Crystal record: Sc2TiO3 (P-3m1)

Sc2TiO3 was built from Sc2HfN3 (P-3m1) by replacing Hf by Ti, then replacing N by O.

r2SCAN: meta-GGA DFT (VASP), gave the structure
PBEsol: plane-wave DFT (VASP), relaxed for itself
RPA@r2SCAN: random-phase approximation (VASP), at the r2SCAN geometry
MACE-MPA-0: machine-learned potential, relaxed for itself

Computing times, on virtual CPUs of a shared AMD EPYC server
Method | k-points | One run
r2SCAN (VASP) | 14×14×5 | 4.1 min on 1 CPU
PBEsol (VASP) | 14×14×5 | 1.8 min on 1 CPU
TM (VASP) | 14×14×5 | 5.1 min on 1 CPU
RPA@r2SCAN (VASP) | n/a | 31 min on 16 CPUs
MACE-MPA-0 | n/a | under 1 s on 1 CPU
One run is the wall time to compute the 6-atom cell from scratch, at fixed geometry with those k-points, plus any analysis of its bands, orbitals and charges, which differs between methods. The RPA's time for a cell covers about twenty starts of its program, on the primitive cell and several k-meshes, which count as one run.

A machine-learned potential finds that this structure, once disturbed, distorts and gains at least 21 meV per atom. The RPA's numerical error is about 5 meV per atom in a crystal with a clear gap and 15 in one without, or at times three times that, so it doesn't resolve smaller differences. The density of states is a broadened average over interpolated bands, and can be 20% or more from the value at the Fermi level itself.

The crystal is trigonal (P-3m1). Its primitive cell in POSCAR format:
Sc2TiO3
1.0
3.1247 0 0
-1.5624 2.7061 0
0 0 7.5322
O Sc Ti
3 2 1
Direct
0 0 0.5
0.3333 0.6667 0.8383
0.6667 0.3333 0.1617
0.3333 0.6667 0.3243
0.6667 0.3333 0.6757
0 0 0

Method | Formation energy (eV/atom) | Volume per atom (Å³) | Bulk modulus (GPa) | Density of states at E_F (states/eV per atom)
r2SCAN | −2.937 | 10.62 | n/a | 0.46
PBEsol | −2.872 | 10.33 | n/a | 0.46
RPA@r2SCAN | −2.860 | n/a | n/a | n/a
MACE-MPA-0 | −2.867 | 10.92 | 199 | n/a

It has no band gap in r2SCAN, and the states at the Fermi level are mainly Sc d and Ti d.

At 0 K, MACE-MPA-0 finds it unstable, with imaginary vibration in a supercell of 24 atoms (down to 116i cm⁻¹).